Relaxed structures: PtCuAl4

In PtCuAl4, one Al atom in 16 (4-fold site) was replaced by Ge or Cd. All runs used one cell of 24 atoms, in which the atoms and the lattice relaxed.

PtCuAl4 (R-3m), relaxed in LDA (our DFT code):
{"group": "R-3m", "cell": {"a": 4.076, "c": 20.004}, "sites": [["Al", "6c", 0, 0, 0.1273], ["Al", "6c", 0, 0, 0.3776], ["Cu", "3b", 0, 0, 0.5], ["Pt", "3a", 0, 0, 0]]}

PtCuAl4 (R-3m), relaxed in r2SCAN+D3(BJ) (our DFT code):
{"group": "R-3m", "cell": {"a": 4.096, "c": 20.099}, "sites": [["Al", "6c", 0, 0, 0.1272], ["Al", "6c", 0, 0, 0.3776], ["Cu", "3b", 0, 0, 0.5], ["Pt", "3a", 0, 0, 0]]}

Ge substituting for Al (4-fold site) in PtCuAl4 (R-3m), 1 in 16, relaxed in r2SCAN (our DFT code):
{"group": "R3m", "cell": {"a": 8.235, "c": 20.208}, "sites": [["Al", "3a", 0, 0, 0.1236], ["Al", "3a", 0, 0, 0.3731], ["Al", "3a", 0, 0, 0.6267], ["Al", "9b", 0.0001, 0.5, 0.3733], ["Al", "9b", 0.0004, 0.5002, 0.8766], ["Al", "9b", 0.0015, 0.5008, 0.1223], ["Al", "9b", 0.1675, 0.3351, 0.9605], ["Cu", "3a", 0, 0, 0], ["Cu", "9b", 0.1669, 0.3338, 0.333], ["Ge", "3a", 0, 0, 0.8801], ["Pt", "3a", 0, 0, 0.5], ["Pt", "9b", 0.0011, 0.5006, 0.4999]]}

Ge substituting for Al (4-fold site) in PtCuAl4 (R-3m), 1 in 16, relaxed in PBEsol (VASP):
{"group": "R3m", "cell": {"a": 8.228, "c": 20.178}, "sites": [["Al", "3a", 0, 0, 0.3734], ["Al", "3a", 0, 0, 0.6268], ["Al", "3a", 0, 0, 0.8763], ["Al", "9b", 0, 0.5, 0.6267], ["Al", "9b", 0.0018, 0.5009, 0.3729], ["Al", "9b", 0.1669, 0.3338, 0.4569], ["Al", "9b", 0.1674, 0.3347, 0.2108], ["Cu", "3a", 0, 0, 0.0001], ["Cu", "9b", 0.0005, 0.5002, 0.0003], ["Ge", "3a", 0, 0, 0.1203], ["Pt", "3a", 0, 0, 0.5], ["Pt", "9b", 0.1673, 0.3345, 0.8334]]}

Ge substituting for Al (4-fold site) in PtCuAl4 (R-3m), 1 in 16, relaxed in LDA (our DFT code):
{"group": "R3m", "cell": {"a": 8.153, "c": 20.013}, "sites": [["Al", "3a", 0, 0, 0.3731], ["Al", "3a", 0, 0, 0.6272], ["Al", "3a", 0, 0, 0.8768], ["Al", "9b", 0.0017, 0.5009, 0.3726], ["Al", "9b", 0.1667, 0.3333, 0.9603], ["Al", "9b", 0.1669, 0.3338, 0.4564], ["Al", "9b", 0.1674, 0.3347, 0.2114], ["Cu", "3a", 0, 0, 0], ["Cu", "9b", 0.0005, 0.5002, 0.0003], ["Ge", "3a", 0, 0, 0.1197], ["Pt", "3a", 0, 0, 0.5], ["Pt", "9b", 0.1673, 0.3346, 0.8334]]}

Ge substituting for Al (4-fold site) in PtCuAl4 (R-3m), 1 in 16, relaxed in r2SCAN+D3(BJ) (our DFT code):
{"group": "R3m", "cell": {"a": 8.191, "c": 20.108}, "sites": [["Al", "3a", 0, 0, 0.1233], ["Al", "3a", 0, 0, 0.3728], ["Al", "3a", 0, 0, 0.6269], ["Al", "9b", 0.0002, 0.5001, 0.3731], ["Al", "9b", 0.0004, 0.5002, 0.8769], ["Al", "9b", 0.0015, 0.5008, 0.122], ["Al", "9b", 0.1675, 0.3349, 0.9607], ["Cu", "3a", 0, 0, 0.0001], ["Cu", "9b", 0.1669, 0.3338, 0.333], ["Ge", "3a", 0, 0, 0.8804], ["Pt", "3a", 0, 0, 0.4999], ["Pt", "9b", 0.0013, 0.5006, 0.4999]]}

Cd substituting for Al (4-fold site) in PtCuAl4 (R-3m), 1 in 16, relaxed in r2SCAN (our DFT code):
{"group": "R3m", "cell": {"a": 8.277, "c": 20.346}, "sites": [["Al", "3a", 0, 0, 0.1227], ["Al", "3a", 0, 0, 0.3737], ["Al", "3a", 0, 0, 0.6268], ["Al", "9b", 0.001, 0.5005, 0.1224], ["Al", "9b", 0.0013, 0.5006, 0.3725], ["Al", "9b", 0.1674, 0.3349, 0.2107], ["Al", "9b", 0.1694, 0.3388, 0.9602], ["Cd", "3a", 0, 0, 0.8815], ["Cu", "3a", 0, 0, 0.0045], ["Cu", "9b", 0.1668, 0.3336, 0.3333], ["Pt", "3a", 0, 0, 0.5003], ["Pt", "9b", 0.1726, 0.3451, 0.8311]]}

Cd substituting for Al (4-fold site) in PtCuAl4 (R-3m), 1 in 16, relaxed in PBEsol (VASP):
{"group": "R3m", "cell": {"a": 8.271, "c": 20.301}, "sites": [["Al", "3a", 0, 0, 0.1228], ["Al", "3a", 0, 0, 0.3737], ["Al", "3a", 0, 0, 0.6268], ["Al", "9b", 0.0013, 0.5006, 0.3725], ["Al", "9b", 0.1667, 0.3334, 0.4563], ["Al", "9b", 0.1674, 0.3348, 0.2104], ["Al", "9b", 0.1688, 0.3377, 0.9599], ["Cd", "3a", 0, 0, 0.8813], ["Cu", "3a", 0, 0, 0.0046], ["Cu", "9b", 0.1667, 0.3334, 0.3333], ["Pt", "3a", 0, 0, 0.5003], ["Pt", "9b", 0.1726, 0.3451, 0.8311]]}

Cd substituting for Al (4-fold site) in PtCuAl4 (R-3m), 1 in 16, relaxed in LDA (our DFT code):
{"group": "R3m", "cell": {"a": 8.189, "c": 20.138}, "sites": [["Al", "3a", 0, 0, 0.1222], ["Al", "3a", 0, 0, 0.3734], ["Al", "3a", 0, 0, 0.6271], ["Al", "9b", 0.001, 0.5005, 0.3723], ["Al", "9b", 0.1668, 0.3336, 0.4557], ["Al", "9b", 0.1673, 0.3346, 0.211], ["Al", "9b", 0.1685, 0.337, 0.9602], ["Cd", "3a", 0, 0, 0.8817], ["Cu", "3a", 0, 0, 0.0044], ["Cu", "9b", 0.1667, 0.3334, 0.3333], ["Pt", "3a", 0, 0, 0.5003], ["Pt", "9b", 0.1723, 0.3446, 0.8312]]}

Cd substituting for Al (4-fold site) in PtCuAl4 (R-3m), 1 in 16, relaxed in r2SCAN+D3(BJ) (our DFT code):
{"group": "R3m", "cell": {"a": 8.23, "c": 20.259}, "sites": [["Al", "3a", 0, 0, 0.3731], ["Al", "3a", 0, 0, 0.6264], ["Al", "3a", 0, 0, 0.8777], ["Al", "9b", 0.0015, 0.5008, 0.1223], ["Al", "9b", 0.0052, 0.5026, 0.3731], ["Al", "9b", 0.1671, 0.3342, 0.2112], ["Al", "9b", 0.1673, 0.3346, 0.9609], ["Cd", "3a", 0, 0, 0.1182], ["Cu", "3a", 0, 0, 0.9955], ["Cu", "9b", 0.0002, 0.5001, 0], ["Pt", "3a", 0, 0, 0.4997], ["Pt", "9b", 0.0116, 0.5058, 0.5022]]}
